Computed properties of Mn2InGe (P4/mmm)

This crystal was derived from Ti2InGa (P4/mmm) by replacing Ga by Ge, then replacing Ti by Mn.

How was it computed?
VASP relaxed the cell in PBEsol, with PBE PAW potentials (Mn_pv, Ge_d, In_d), a 500 eV cutoff, Gaussian smearing of 0.1 eV. A copy was also relaxed with the machine-learned potential PET-OMat-S and r2SCAN (VASP).

Computing times, on virtual CPUs of a shared AMD EPYC server
Method | k-points | One run
PBEsol (VASP) | 13×13×5 | 4 min on 1 CPU
r2SCAN (VASP) | 13×13×5 | 2.8 min on 6 CPUs
RPA@PBEsol (VASP) | n/a | 86 min on 16 CPUs
PET-OMat-S | n/a | 1.1 s on 1 CPU
One run is the wall time to compute the 4-atom cell from scratch, at fixed geometry with those k-points, plus any analysis of its bands, orbitals and charges, which differs between methods. The RPA's time for a cell covers about twenty starts of its program, on the primitive cell and several k-meshes, which count as one run.

The formation energy's elemental references include antiferromagnetic fcc Mn. The Fermi velocity is from interpolated bands, which at times puts it 10 to 20% too low. The density of states is a broadened average over interpolated bands, and can be 20% or more from the value at the Fermi level itself. Bulk Mn2InGe was computed with parallel spins. At its relaxed geometry under PBEsol, the lower of two antiparallel starts ends within 15 meV per magnetic atom, so the true order is left open.

Where are the atoms?
data_Mn2InGe
_symmetry_space_group_name_H-M 'P4/mmm'
_symmetry_Int_Tables_number 123
_cell_length_a 2.903
_cell_length_b 2.903
_cell_length_c 6.727
_cell_angle_alpha 90
_cell_angle_beta 90
_cell_angle_gamma 90
loop_
_atom_site_label
_atom_site_fract_x
_atom_site_fract_y
_atom_site_fract_z
Mn1 0 0 0.2952
Ge1 0.5 0.5 0.5
In1 0.5 0.5 0

What is known of its stability?
At 0 K, PET-OMat-S finds no imaginary vibration in a supercell of 64 atoms. In PBEsol it is unstable against its elements. The RPA's numerical error is about 5 meV per atom in a crystal with a clear gap and 15 in one without (40 in a magnetic metal), or at times three times that, so it doesn't resolve smaller differences. Its formation energies count from magnetic elements whose own energies can be 0.1 to 0.2 eV per atom off. In RPA@PBEsol (VASP), at the PBEsol geometry and so with some strain energy, this crystal's formation energy from the elements is 0.087 eV/atom.

What does the calculation predict?
Property | PBEsol | PET-OMat-S | r2SCAN
Formation energy (eV/atom) | 0.102 | 0.108 | n/a
Spin moment per atom (μB) | 0.94 | n/a | 1.89
Volume per atom (Å³) | 14.17 | 15.22 | n/a
Bulk modulus (GPa) | n/a | 79 | n/a
Density of states at E_F (states/eV per atom) | 0.60 | n/a | 0.77
Mean Fermi velocity (10⁵ m/s) | 3.1 | n/a | 4.1

It has no band gap in PBEsol, and the states at the Fermi level are mainly Mn d.